Relaxed structures: Mo2SnSe6

One point defect at a time was put into Mo2SnSe6: Se-on-Mo antisite (site 2 of 2); Sn-on-Mo antisite (site 2 of 2); Mo interstitial. The perfect cell has 27 atoms. Its lattice was held, and the atoms relaxed.

Mo2SnSe6 (Cm), relaxed in r2SCAN+rVV10:
{"group": "Cm", "cell": {"a": 13.017, "b": 3.423, "c": 10.352, "beta": 118.45}, "sites": [["Mo", "2a", 0.1001, 0, 0.2023], ["Mo", "2a", 0.4588, 0, 0.9133], ["Se", "2a", 0.0122, 0, 0.7689], ["Se", "2a", 0.093, 0, 0.4486], ["Se", "2a", 0.173, 0.5, 0.0831], ["Se", "2a", 0.2907, 0.5, 0.8307], ["Se", "2a", 0.3209, 0, 0.3872], ["Se", "2a", 0.4397, 0, 0.1421], ["Sn", "2a", 0.2767, 0.5, 0.5575]]}

Mo2SnSe6 (Cm), relaxed in rVV10:
{"group": "Cm", "cell": {"a": 12.918, "b": 3.465, "c": 10.535, "beta": 115.99}, "sites": [["Mo", "2a", 0.1018, 0, 0.2077], ["Mo", "2a", 0.4591, 0, 0.9116], ["Se", "2a", 0.0189, 0, 0.7714], ["Se", "2a", 0.0844, 0, 0.4424], ["Se", "2a", 0.1723, 0.5, 0.0802], ["Se", "2a", 0.2917, 0.5, 0.8394], ["Se", "2a", 0.3188, 0, 0.3754], ["Se", "2a", 0.4386, 0, 0.1417], ["Sn", "2a", 0.2796, 0.5, 0.5639]]}

A neutral Se-on-Mo antisite (site 2 of 2) in Mo2SnSe6 (Cm), 27-atom cell, relaxed in r2SCAN+rVV10:
27
Lattice="6.5064 -5.1342 0.1722 6.5064 5.1342 0.1722 -5.1709 0 8.9682" pbc="T T T"
Mo 6.318 0.08 0.948
Mo 6.318 3.343 0.948
Se 5.799 -3.423 1.358
Se 1.624 -0.147 1.668
Se 8.133 1.711 1.75
Se 8.13 -1.565 1.84
Se 4.897 1.711 2.217
Se 4.752 -1.477 2.253
Se 11.258 -0.234 2.425
Sn 1.17 -0.007 4.171
Sn 7.676 -1.705 4.343
Sn 7.621 1.711 4.326
Se -0.572 -1.691 5.232
Se -0.536 1.711 5.211
Se 2.825 -1.714 5.269
Se 2.846 1.711 5.253
Se 5.934 -0.02 5.404
Se 9.331 0.002 5.441
Mo 1.099 -1.647 7.223
Mo 1.114 1.711 7.269
Mo 7.605 -0.064 7.395
Se 2.62 -3.423 8.026
Se 2.808 -0.008 8.041
Se 2.808 3.431 8.041
Se -0.579 0.031 8.123
Se 5.929 1.711 8.246
Se 5.928 -1.742 8.295

A neutral Se-on-Mo antisite (site 2 of 2) in Mo2SnSe6 (Cm), 27-atom cell, relaxed in rVV10:
27
Lattice="6.4534 -5.197 0.2676 6.4534 5.197 0.2676 -5.0053 0 9.2695" pbc="T T T"
Mo 6.51 0.066 1.07
Mo 6.51 3.398 1.07
Se 6.019 -3.465 1.519
Se 1.844 -0.183 1.685
Se 8.33 1.732 1.829
Se 8.297 -1.549 1.952
Se 4.895 -1.466 2.45
Se 5.044 1.732 2.407
Se 11.349 -0.266 2.717
Sn 0.879 -0.004 4.239
Sn 7.201 1.732 4.439
Sn 7.333 -1.728 4.507
Se 2.671 -1.745 5.366
Se 2.704 1.732 5.392
Se 9.124 0.012 5.634
Se -0.727 -1.684 5.783
Se -0.7 1.732 5.812
Se 5.726 -0.048 6.051
Mo 1.206 -1.682 7.492
Mo 1.204 1.732 7.557
Mo 7.659 -0.05 7.759
Se 2.822 -3.465 8.269
Se 2.981 -0.003 8.251
Se 2.981 3.468 8.251
Se -0.381 0.015 8.638
Se 6.031 1.732 8.747
Se 6.072 -1.747 8.906

A neutral Sn-on-Mo antisite (site 2 of 2) in Mo2SnSe6 (Cm), 27-atom cell, relaxed in r2SCAN+rVV10:
27
Lattice="6.5064 -5.1342 0.1722 6.5064 5.1342 0.1722 -5.1709 0 8.9682" pbc="T T T"
Mo 6.257 0.125 0.921
Mo 6.257 3.298 0.921
Se 1.408 -0.007 1.534
Sn 5.756 -3.423 1.68
Se 7.914 -1.704 1.706
Se 8.117 1.711 1.806
Se 4.826 1.711 2.166
Se 4.62 -1.232 2.34
Se 11.127 -0.479 2.512
Sn 1.208 -0.027 4.15
Sn 7.714 -1.685 4.322
Sn 7.618 1.711 4.366
Se -0.515 1.711 5.124
Se 2.882 1.711 5.193
Se -0.535 -1.691 5.302
Se 2.863 -1.701 5.252
Se 9.37 -0.011 5.424
Se 5.972 -0.021 5.474
Mo 1.182 -1.621 7.24
Mo 1.139 1.711 7.209
Mo 7.688 -0.091 7.412
Se 2.809 -3.423 7.846
Se -0.561 0.04 8.056
Se 2.839 0.044 8.054
Se 2.839 3.379 8.054
Se 5.945 -1.751 8.228
Se 6.119 1.711 8.421

A neutral Sn-on-Mo antisite (site 2 of 2) in Mo2SnSe6 (Cm), 27-atom cell, relaxed in rVV10:
27
Lattice="6.4534 -5.197 0.2676 6.4534 5.197 0.2676 -5.0053 0 9.2695" pbc="T T T"
Mo 6.447 0.116 1.055
Mo 6.447 3.348 1.055
Se 1.721 -0.064 1.525
Sn 5.998 -3.465 1.694
Se 8.175 -1.669 1.792
Se 8.307 1.732 1.867
Se 4.99 1.732 2.401
Se 4.842 -1.261 2.598
Se 4.842 4.726 2.598
Sn 0.917 -0.03 4.207
Sn 7.37 -1.702 4.475
Sn 7.162 1.732 4.453
Se 2.689 -1.728 5.359
Se 2.745 1.732 5.376
Se 9.142 -0.004 5.626
Se -0.644 1.732 5.711
Se -0.704 -1.697 5.855
Se 5.75 -0.036 6.122
Mo 1.244 -1.647 7.494
Mo 1.215 1.732 7.524
Mo 7.698 -0.085 7.762
Se 2.949 -3.465 8.049
Se 2.993 0.03 8.266
Se 2.993 3.435 8.266
Se -0.397 0.037 8.605
Se -0.269 -3.465 8.652
Se 6.056 -1.769 8.873

A neutral Mo interstitial in Mo2SnSe6 (Cm), 27-atom cell, relaxed in r2SCAN+rVV10:
28
Lattice="6.5064 -5.1342 0.1722 6.5064 5.1342 0.1722 -5.1709 0 8.9682" pbc="T T T"
Mo 6.619 -3.527 1.012
Mo 6.626 -0.11 1.046
Mo 6.622 3.296 1.004
Se 8.502 -1.909 1.639
Se 1.857 -0.146 1.603
Se 8.375 1.646 1.777
Se 4.978 -1.906 2.133
Se 5.162 1.651 2.245
Se 5.161 4.987 2.234
Sn 6.974 -1.384 3.562
Sn 0.642 -0.001 4.06
Sn 7.16 1.742 4.27
Se 2.485 -1.72 5.116
Se 2.498 1.581 5.117
Se 9.007 0.058 5.328
Se -0.803 -1.721 5.584
Se -0.839 1.571 5.607
Se 5.663 0.07 5.827
Mo 7.409 -1.778 6.068
Mo 1.117 -1.76 7.35
Mo 1.113 1.302 7.35
Mo 7.614 0.275 7.516
Se 2.762 3.346 7.792
Se 2.954 -3.4 7.961
Se 2.962 -0.156 8.007
Se -0.367 3.343 8.219
Se -0.507 -0.16 8.462
Se 5.992 1.743 8.592

A neutral Mo interstitial in Mo2SnSe6 (Cm), 27-atom cell, relaxed in rVV10:
28
Lattice="6.4534 -5.197 0.2676 6.4534 5.197 0.2676 -5.0053 0 9.2695" pbc="T T T"
Mo 6.552 -3.578 1.123
Mo 6.548 3.342 1.113
Mo 6.56 -0.109 1.167
Se 1.873 -0.146 1.635
Se 8.451 -1.927 1.78
Se 8.336 1.671 1.895
Se 4.911 -1.926 2.289
Se 5.078 1.677 2.381
Se 11.533 -0.146 2.649
Sn 6.937 -1.424 3.807
Sn 0.723 -0.01 4.227
Sn 7.195 1.765 4.532
Se 2.626 -1.742 5.427
Se 2.62 1.602 5.387
Se 9.077 0.052 5.693
Se -0.727 -1.744 5.905
Se -0.778 1.585 5.895
Se 5.669 0.076 6.215
Mo 7.439 -1.796 6.406
Mo 1.217 -1.782 7.642
Mo 1.208 1.326 7.652
Mo 7.658 0.273 7.913
Se 2.861 3.388 8.14
Se 3.068 -3.445 8.324
Se 3.069 -0.152 8.375
Se -0.274 3.388 8.556
Se -0.415 -0.16 8.823
Se 6.028 1.762 9.046
